Relaxed structures from a DFT study of Li on Si's site in SiO2 (P3221)

They can include metastable forms and reference structures, such as a clean host or a free molecule. Learned potentials proposed many of the starting structures, and made any amorphous part.

A periodic cell (1 Li, 48 O and 23 Si atoms, charge -2, atomic moments summing to 0.8 μB), relaxed in DD-RSH-CAM:
72
Lattice="-4.9196 -8.521 0 -9.8392 0 0 0 0 -10.8317" pbc="T T T"
Si -8.453 -6.256 -10.828
Si -6.165 -2.048 -10.721
O -12.022 -6.101 -10.208
O -9.589 -2.055 -10.228
O -7.105 -5.925 -10.053
O -4.753 -1.748 -10.044
O -9.553 -6.684 -9.763
O -2.286 -2.552 -9.844
O -4.668 -6.579 -9.668
O -7.192 -2.563 -9.643
Si -10.984 -6.55 -9.09
Si -3.617 -2.216 -9.031
Si -6.039 -6.327 -8.909
Si -8.647 -2.386 -8.941
O -11.501 -8.036 -8.628
O -9.083 -3.884 -8.445
O -6.552 -7.669 -8.255
O -4.037 -3.517 -8.229
O -3.364 -1.015 -8.03
O -10.901 -5.577 -7.844
O -5.949 -5.163 -7.836
O -8.8 -1.373 -7.817
Si -7.395 -8.505 -7.219
Si -9.965 -4.421 -7.242
Si -5.046 -4.064 -7.098
Li -7.894 -0.027 -7.06
O -13.667 -6.974 -6.794
O -10.883 -3.289 -6.602
O -5.995 -2.894 -6.609
O -8.342 -7.512 -6.422
O -1.566 -0.764 -6.193
O -9.08 -5.05 -6.067
O -4.235 -4.622 -5.841
O -6.587 -0.404 -5.816
Si -3.712 -6.141 -5.518
Si -10.933 -2.118 -5.52
Si -6.099 -1.796 -5.415
Si -8.567 -6.371 -5.345
O -12.092 -6.026 -4.797
O -9.538 -1.891 -4.807
O -4.604 -1.796 -4.781
O -7.19 -6.04 -4.618
O -2.165 -2.515 -4.391
O -9.629 -6.844 -4.262
O -4.64 -6.61 -4.25
O -7.024 -2.5 -4.248
Si -11.092 -6.55 -3.69
Si -8.48 -2.262 -3.681
Si -3.563 -2.211 -3.683
Si -6.044 -6.41 -3.573
O -8.991 -3.605 -2.98
O -11.577 -7.802 -2.827
O -6.445 -7.759 -2.83
O -4.065 -3.467 -2.833
O -10.864 -5.384 -2.61
O -8.463 -1.1 -2.576
O -3.378 -1.024 -2.615
O -5.972 -5.259 -2.465
Si -9.929 -4.32 -1.91
Si -4.997 -4.203 -1.784
Si -7.578 -0.043 -1.782
Si -2.463 -0.008 -1.815
O -10.911 -3.283 -1.206
O -13.436 -7.52 -1.019
O -8.264 -7.479 -1.007
O -5.908 -3.169 -1.002
O -8.979 -4.998 -0.816
O -4.035 -4.968 -0.772
O -1.556 -0.798 -0.782
O -6.686 -0.744 -0.654
Si -10.997 -2.165 -0.073
Si -3.639 -6.296 -0.001

A periodic cell (1 Li, 48 O and 23 Si atoms, charge -3), relaxed in DD-RSH-CAM:
72
Lattice="-4.9196 -8.521 0 -9.8392 0 0 0 0 -10.8317" pbc="T T T"
Si -13.391 -6.262 -10.801
Si -8.5 -6.304 -10.75
Si -6.17 -2.03 -10.72
O -11.947 -5.987 -10.217
O -9.588 -1.914 -10.199
O -4.748 -1.758 -10.05
O -7.106 -5.979 -10.04
O -2.283 -2.532 -9.83
O -9.542 -6.735 -9.662
O -4.632 -6.537 -9.671
O -7.212 -2.532 -9.651
Si -11.053 -6.726 -9.042
Si -3.622 -2.203 -9.023
Si -6.006 -6.341 -8.912
Si -8.658 -2.369 -8.921
O -11.576 -8.113 -8.698
O -9.178 -3.893 -8.601
O -6.465 -7.703 -8.243
O -4.054 -3.497 -8.214
O -3.349 -1.008 -8.024
O -10.93 -5.63 -7.845
O -5.957 -5.166 -7.84
O -8.778 -1.521 -7.662
Si -9.987 -4.462 -7.348
Li -7.767 0.001 -7.226
Si -2.429 0 -7.221
Si -5.065 -4.06 -7.093
O -13.698 -7 -6.781
O -10.877 -3.356 -6.602
O -6.009 -2.892 -6.598
O -8.268 -7.512 -6.419
O -8.978 -5.027 -6.226
O -1.55 -0.82 -6.198
O -4.257 -4.629 -5.839
O -6.653 -0.406 -5.759
Si -3.738 -6.154 -5.521
Si -10.93 -2.181 -5.529
Si -8.541 -6.32 -5.418
Si -6.133 -1.792 -5.404
O -12.131 -5.991 -4.793
O -9.555 -1.985 -4.771
O -4.624 -1.781 -4.78
O -7.203 -5.992 -4.609
O -9.665 -6.767 -4.39
O -2.19 -2.542 -4.4
O -4.668 -6.607 -4.243
O -7.028 -2.528 -4.229
Si -11.088 -6.491 -3.723
Si -3.583 -2.213 -3.69
Si -6.068 -6.396 -3.564
Si -8.472 -2.258 -3.643
O -11.538 -7.733 -2.831
O -6.487 -7.744 -2.826
O -8.931 -3.558 -2.83
O -4.107 -3.451 -2.829
O -10.851 -5.318 -2.647
O -8.462 -1.026 -2.612
O -3.383 -1.028 -2.619
O -5.979 -5.263 -2.445
Si -9.924 -4.314 -1.85
Si -5.007 -4.205 -1.761
Si -7.544 0 -1.807
Si -2.493 0 -1.804
O -10.897 -3.257 -1.166
O -13.379 -7.491 -1.003
O -8.3 -7.49 -0.988
O -5.934 -3.202 -0.966
O -9.025 -5.067 -0.78
O -4.014 -4.962 -0.781
O -6.621 -0.79 -0.783
O -1.572 -0.779 -0.779
Si -10.988 -2.126 -0.044

A periodic cell (1 Li, 48 O and 23 Si atoms, charge -2, atomic moments summing to 0.8 μB), relaxed in DD-RSH-CAM:
72
Lattice="-4.9196 -8.521 0 -9.8392 0 0 0 0 -10.8317" pbc="T T T"
Si -13.418 -6.275 -10.808
Si -8.477 -6.29 -10.797
Si -6.137 -2.027 -10.761
O -11.975 -5.979 -10.239
O -9.62 -1.9 -10.208
O -4.737 -1.759 -10.06
O -7.11 -5.979 -10.032
O -9.571 -6.736 -9.772
O -2.281 -2.537 -9.821
O -4.639 -6.585 -9.667
O -7.19 -2.511 -9.661
Si -11.047 -6.7 -9.105
Si -8.641 -2.384 -9.052
Si -3.625 -2.211 -9.015
Si -6.013 -6.368 -8.91
O -11.563 -8.073 -8.687
O -9.103 -3.756 -8.411
O -6.456 -7.739 -8.24
O -4.066 -3.512 -8.224
O -3.348 -1.023 -8.013
O -10.905 -5.563 -7.948
O -5.958 -5.197 -7.833
O -8.802 -1.305 -7.825
Si -10.015 -4.454 -7.283
Si -2.431 -0.018 -7.206
Li -12.487 -8.313 -7.143
Si -5.067 -4.084 -7.097
O -13.681 -7 -6.752
O -10.903 -3.333 -6.567
O -6.028 -2.92 -6.607
O -8.263 -7.52 -6.415
O -9.029 -5.063 -6.193
O -1.551 -0.842 -6.175
O -4.249 -4.624 -5.839
O -6.638 -0.466 -5.769
Si -3.732 -6.14 -5.497
Si -10.955 -2.184 -5.451
Si -8.546 -6.348 -5.396
Si -6.101 -1.837 -5.392
O -12.114 -5.981 -4.787
O -9.518 -2.002 -4.805
O -4.59 -1.835 -4.796
O -7.206 -5.979 -4.617
O -9.663 -6.806 -4.373
O -2.146 -2.534 -4.271
O -4.662 -6.601 -4.233
O -7.007 -2.545 -4.216
Si -11.079 -6.495 -3.707
Si -3.595 -2.235 -3.65
Si -6.077 -6.415 -3.578
Si -8.456 -2.261 -3.644
O -6.519 -7.808 -2.933
O -11.549 -7.737 -2.831
O -8.932 -3.554 -2.84
O -4.124 -3.488 -2.827
O -10.816 -5.339 -2.621
O -8.464 -1.035 -2.61
O -3.457 -1.032 -2.595
O -6.001 -5.308 -2.429
Si -9.907 -4.308 -1.849
Si -5.033 -4.237 -1.765
Si -7.554 0 -1.812
Si -2.509 -0.002 -1.846
O -10.895 -3.259 -1.17
O -13.396 -7.504 -1.007
O -8.267 -7.455 -1.038
O -5.955 -3.216 -0.979
O -8.969 -4.995 -0.763
O -4.045 -4.972 -0.77
O -6.628 -0.785 -0.779
O -1.594 -0.772 -0.795
Si -11.036 -2.123 -0.074

A periodic cell (48 O and 24 Si atoms), relaxed in DD-RSH-CAM:
72
Lattice="-4.9196 -8.521 0 -9.8392 0 0 0 0 -10.8317" pbc="T T T"
Si -8.679 -6.352 -10.755
Si -6.14 -1.994 -10.741
O -9.598 -1.839 -10.213
O -4.88 -6.658 -10.017
O -12.23 -5.927 -10.042
O -4.735 -1.73 -10.047
O -7.408 -6.087 -9.853
O -9.85 -6.875 -9.822
O -2.246 -2.516 -9.826
O -7.171 -2.486 -9.631
Si -11.179 -6.545 -9.026
Si -6.106 -6.463 -9.039
Si -8.631 -2.291 -9.029
Si -3.587 -2.184 -9.046
O -11.781 -7.88 -8.413
O -9.163 -3.655 -8.414
O -6.331 -7.815 -8.236
O -4.003 -3.485 -8.246
O -5.833 -5.288 -8.013
O -3.353 -0.998 -8.022
O -8.584 -1.202 -7.86
O -10.874 -5.522 -7.845
Si -9.943 -4.388 -7.235
Si -4.938 -4.251 -7.224
Si -7.654 -0.071 -7.232
Si -2.392 -0.027 -7.222
O -5.883 -3.231 -6.464
O -13.445 -7.534 -6.431
O -8.207 -7.498 -6.447
O -10.841 -3.359 -6.435
O -8.903 -5.026 -6.218
O -4.022 -5.002 -6.171
O -1.503 -0.837 -6.198
O -6.616 -0.733 -6.231
Si -6.085 -2.015 -5.465
Si -13.452 -6.324 -5.396
Si -8.45 -6.32 -5.419
Si -10.99 -2.159 -5.409
O -12.009 -6.146 -4.763
O -4.694 -1.619 -4.802
O -7.117 -5.972 -4.633
O -9.636 -1.895 -4.628
O -9.559 -6.795 -4.388
O -7.134 -2.471 -4.366
O -2.307 -2.519 -4.385
O -4.646 -6.633 -4.223
Si -3.68 -2.136 -3.688
Si -10.937 -6.532 -3.648
Si -8.495 -2.242 -3.582
Si -6.061 -6.416 -3.533
O -4.294 -3.428 -3
O -11.357 -7.836 -2.838
O -6.526 -7.765 -2.845
O -8.872 -3.572 -2.798
O -10.771 -5.335 -2.614
O -8.351 -1.018 -2.578
O -3.483 -1.002 -2.593
O -5.99 -5.287 -2.417
Si -12.377 -8.48 -1.8
Si -7.478 -8.496 -1.81
Si -9.902 -4.281 -1.81
Si -5.067 -4.146 -1.814
O -13.274 -7.316 -1.196
O -10.886 -3.202 -1.188
O -8.388 -7.459 -1.024
O -5.98 -3.123 -1.016
O -4.024 -4.802 -0.806
O -1.624 -0.722 -0.77
O -9.112 -4.99 -0.622
O -6.67 -0.668 -0.61
Si -3.677 -6.185 -0.103
Si -11.011 -2.073 -0.079

A periodic cell (1 Li, 48 O and 23 Si atoms, atomic moments summing to 0.8 μB), relaxed in r2SCAN:
72
Lattice="-4.9196 -8.521 0 -9.8392 0 0 0 0 -10.8317" pbc="T T T"
Si -6.118 -1.967 -10.776
Si -8.763 -6.501 -10.654
Si -10.954 -2.002 -10.722
O -4.895 -6.244 -10.145
O -12.134 -5.692 -10.086
O -4.745 -1.697 -9.987
O -9.987 -7.037 -9.758
O -7.199 -2.658 -9.79
O -2.265 -2.622 -9.782
O -9.654 -1.635 -9.775
O -7.488 -6.351 -9.696
Si -11.341 -6.578 -8.966
Si -6.043 -6.287 -9.044
Si -3.558 -2.099 -8.975
Si -8.529 -2.476 -8.935
O -12.331 -7.731 -8.467
O -9.209 -3.857 -8.477
O -3.099 -0.781 -8.173
O -5.901 -7.642 -8.138
O -5.927 -5.031 -8.051
O -4.016 -3.246 -7.958
O -10.908 -5.658 -7.708
Li -13.843 -8.373 -7.617
O -8.188 -1.681 -7.487
Si -7.016 -8.455 -7.258
Si -9.947 -4.497 -7.181
O -6.767 -1.561 -7.167
Si -4.864 -4.294 -7.082
O -7.972 -7.526 -6.375
O -3.862 -5.328 -6.392
O -10.807 -3.411 -6.369
O -1.099 -0.832 -6.36
O -8.812 -5.05 -6.185
O -12.998 -7.865 -6.099
O -5.704 -3.567 -5.928
Si -6.388 -2.142 -5.632
Si -13.196 -6.454 -5.356
Si -8.278 -6.315 -5.36
Si -1.287 -2.15 -5.434
O -2.822 -2.19 -4.976
O -5.26 -1.305 -4.795
O -11.827 -5.928 -4.668
O -6.898 -5.921 -4.651
O -7.688 -2.312 -4.735
O -9.356 -6.784 -4.256
O -4.442 -6.675 -4.154
O -10.197 -2.044 -4.129
Si -4.007 -1.912 -3.928
Si -10.778 -6.45 -3.564
Si -5.897 -6.444 -3.504
Si -8.713 -2.188 -3.51
O -4.414 -3.34 -3.289
O -11.29 -7.78 -2.814
O -6.467 -7.803 -2.85
O -3.514 -0.98 -2.703
O -8.632 -3.556 -2.645
O -8.394 -0.923 -2.568
O -10.637 -5.26 -2.485
O -5.869 -5.324 -2.346
Si -4.977 -4.043 -1.958
Si -7.489 -8.518 -1.826
Si -12.372 -8.391 -1.789
Si -9.706 -4.253 -1.653
O -13.263 -7.197 -1.185
O -5.881 -2.991 -1.157
O -8.474 -7.496 -1.061
O -3.77 -4.568 -1.026
O -10.586 -3.074 -1.016
O -1.683 -0.706 -0.666
O -6.701 -0.603 -0.561
O -8.992 -5.033 -0.45
Si -3.576 -5.936 -0.187

A periodic cell (1 Li, 48 O and 23 Si atoms, atomic moments summing to 0.8 μB), relaxed in r2SCAN:
72
Lattice="-4.9196 -8.521 0 -9.8392 0 0 0 0 -10.8317" pbc="T T T"
Si -8.732 -6.547 -10.661
Si -10.907 -2.039 -10.726
Si -6.102 -1.916 -10.747
O -4.912 -6.295 -10.203
O -12.16 -5.635 -10.107
O -4.671 -1.669 -10.055
O -10.015 -7.027 -9.816
O -9.593 -1.648 -9.809
O -7.112 -2.591 -9.679
O -2.209 -2.592 -9.736
O -7.493 -6.44 -9.65
Si -6.018 -6.362 -9.057
Si -11.351 -6.546 -9.015
Si -3.54 -2.089 -8.983
Si -8.497 -2.463 -8.91
O -12.364 -7.689 -8.526
O -9.162 -3.869 -8.501
O -5.856 -7.73 -8.163
O -5.887 -5.111 -8.063
O -3.133 -0.782 -8.135
O -4.048 -3.25 -8.008
O -10.886 -5.656 -7.743
Li -13.804 -8.353 -7.611
O -8.216 -1.698 -7.427
Si -7.034 -8.436 -7.257
Si -9.948 -4.473 -7.212
Si -4.867 -4.301 -7.107
O -6.794 -1.431 -7.114
O -7.96 -7.39 -6.484
O -10.821 -3.338 -6.484
O -3.845 -5.284 -6.373
O -1.214 -0.776 -6.238
O -8.868 -4.976 -6.129
O -13.148 -7.857 -5.975
O -5.761 -3.559 -6.004
Si -6.359 -2.113 -5.638
Si -8.292 -6.272 -5.38
Si -1.299 -2.174 -5.429
Si -13.238 -6.404 -5.297
O -2.798 -2.384 -4.905
O -5.166 -1.291 -4.886
O -11.819 -5.94 -4.661
O -7.597 -2.279 -4.657
O -6.927 -5.888 -4.635
O -9.354 -6.827 -4.298
O -10.154 -2.094 -4.163
O -4.459 -6.528 -4.069
Si -4.006 -1.965 -3.938
Si -10.764 -6.499 -3.577
Si -5.945 -6.404 -3.468
Si -8.69 -2.194 -3.494
O -4.585 -3.325 -3.29
O -11.279 -7.853 -2.858
O -6.476 -7.804 -2.871
O -3.478 -1.035 -2.725
O -8.621 -3.57 -2.643
O -10.589 -5.337 -2.47
O -8.429 -0.932 -2.521
O -5.978 -5.319 -2.271
Si -5.082 -4.024 -1.931
Si -12.372 -8.388 -1.793
Si -2.541 -0.047 -1.845
Si -9.666 -4.306 -1.651
O -13.218 -7.132 -1.251
O -5.967 -2.964 -1.123
O -8.444 -7.572 -1.045
O -3.835 -4.526 -1.028
O -10.574 -3.172 -0.972
O -1.619 -0.772 -0.726
O -8.892 -5.081 -0.481
O -6.715 -0.559 -0.528
Si -3.592 -5.909 -0.22
